Relaxed structures: PtAuIn4

One point defect at a time was put into PtAuIn4: Au-on-Pt antisite; Au vacancy. The perfect cell has 24 atoms. Its lattice was held, and the atoms relaxed.

A neutral Au-on-Pt antisite in PtAuIn4 (R-3m), 24-atom cell, relaxed in PBEsol (Quantum ESPRESSO):
{"group": "R-3m", "cell": {"a": 9.095, "c": 22.33}, "sites": [["Au", "3a", 0, 0, 0], ["Au", "3b", 0, 0, 0.5], ["Au", "9d", 0, 0.5, 0.5], ["In", "6c", 0, 0, 0.1245], ["In", "6c", 0, 0, 0.3728], ["In", "18h", 0.0012, 0.5006, 0.1224], ["In", "18h", 0.0059, 0.503, 0.3731], ["Pt", "9e", 0, 0.5, 0]]}

A neutral Au vacancy in PtAuIn4 (R-3m), 24-atom cell, relaxed in PBEsol (Quantum ESPRESSO):
{"group": "R-3m", "cell": {"a": 9.095, "c": 22.33}, "sites": [["Au", "9d", 0, 0.5, 0.5], ["In", "6c", 0, 0, 0.1231], ["In", "6c", 0, 0, 0.3716], ["In", "18h", 0, 0.5, 0.627], ["In", "18h", 0.0194, 0.5097, 0.1238], ["Pt", "3a", 0, 0, 0], ["Pt", "9e", 0, 0.5, 0]]}
